Relaxed structures: Ta2NbN3

In Ta2NbN3, one Nb atom in 6 (3-fold site) was replaced by Mo or Sb. All runs used one cell of 36 atoms, in which the atoms and the lattice relaxed.

Ta2NbN3 (P3), relaxed in r2SCAN:
{"group": "P3", "cell": {"a": 5.21, "c": 5.815}, "sites": [["N", "3d", 0.3919, 0.0019, 0.5015], ["N", "3d", 0.395, 0.0019, 0.9984], ["Nb", "1a", 0, 0, 0.9981], ["Nb", "1b", "1/3", "2/3", 0.249], ["Ta", "1a", 0, 0, 0.5021], ["Ta", "1b", "1/3", "2/3", 0.7511], ["Ta", "1c", "2/3", "1/3", 0.249], ["Ta", "1c", "2/3", "1/3", 0.7509]]}

Mo substituting for Nb (3-fold site) in Ta2NbN3 (P3), 1 in 6, relaxed in r2SCAN:
{"group": "R3", "cell": {"a": 9.016, "c": 17.423}, "sites": [["Mo", "3a", 0, 0, 0.0005], ["N", "9b", 0.0708, 0.5364, 0.0005], ["N", "9b", 0.0708, 0.5363, 0.3338], ["N", "9b", 0.0721, 0.5371, 0.1662], ["N", "9b", 0.0726, 0.5373, 0.4997], ["N", "9b", 0.0731, 0.5375, 0.8327], ["N", "9b", 0.0743, 0.5381, 0.6672], ["Nb", "3a", 0, 0, 0.3337], ["Nb", "3a", 0, 0, 0.6673], ["Nb", "9b", 0, 0.3333, 0.2503], ["Ta", "3a", 0, 0, 0.1656], ["Ta", "3a", 0, 0, 0.4996], ["Ta", "3a", 0, 0, 0.8332], ["Ta", "9b", 0, 0.6666, 0.2503], ["Ta", "9b", 0, 0.6669, 0.7497], ["Ta", "9b", 0.0003, 0.3335, 0.4164]]}

Sb substituting for Nb (3-fold site) in Ta2NbN3 (P3), 1 in 6, relaxed in r2SCAN:
{"group": "R3", "cell": {"a": 9.087, "c": 17.39}, "sites": [["N", "9b", 0.0537, 0.5277, 0.6671], ["N", "9b", 0.07, 0.5356, 0.0005], ["N", "9b", 0.0701, 0.5361, 0.3339], ["N", "9b", 0.0727, 0.5374, 0.831], ["N", "9b", 0.0733, 0.5378, 0.5011], ["N", "9b", 0.0736, 0.5377, 0.1665], ["Nb", "3a", 0, 0, 0.3334], ["Nb", "3a", 0, 0, 0.6676], ["Nb", "9b", 0.0009, 0.3369, 0.9163], ["Sb", "3a", 0, 0, 0], ["Ta", "3a", 0, 0, 0.1662], ["Ta", "3a", 0, 0, 0.4995], ["Ta", "3a", 0, 0, 0.8329], ["Ta", "9b", 0.0004, 0.6641, 0.0836], ["Ta", "9b", 0.0007, 0.3363, 0.0836], ["Ta", "9b", 0.0008, 0.6641, 0.9165]]}

Sb substituting for Nb (3-fold site) in Ta2NbN3 (P3), 1 in 6, relaxed in PBEsol:
{"group": "R3", "cell": {"a": 9.044, "c": 17.309}, "sites": [["N", "9b", 0.0522, 0.5267, 0.667], ["N", "9b", 0.0695, 0.5352, 0.0003], ["N", "9b", 0.0696, 0.5356, 0.3338], ["N", "9b", 0.0719, 0.5368, 0.8313], ["N", "9b", 0.0726, 0.5372, 0.501], ["N", "9b", 0.0728, 0.5371, 0.1667], ["Nb", "3a", 0, 0, 0.3333], ["Nb", "3a", 0, 0, 0.6674], ["Nb", "9b", 0.0009, 0.3369, 0.9164], ["Sb", "3a", 0, 0, 0.9999], ["Ta", "3a", 0, 0, 0.1666], ["Ta", "3a", 0, 0, 0.4997], ["Ta", "3a", 0, 0, 0.8327], ["Ta", "9b", 0.0004, 0.6641, 0.0836], ["Ta", "9b", 0.0006, 0.3363, 0.0836], ["Ta", "9b", 0.0008, 0.6642, 0.9165]]}
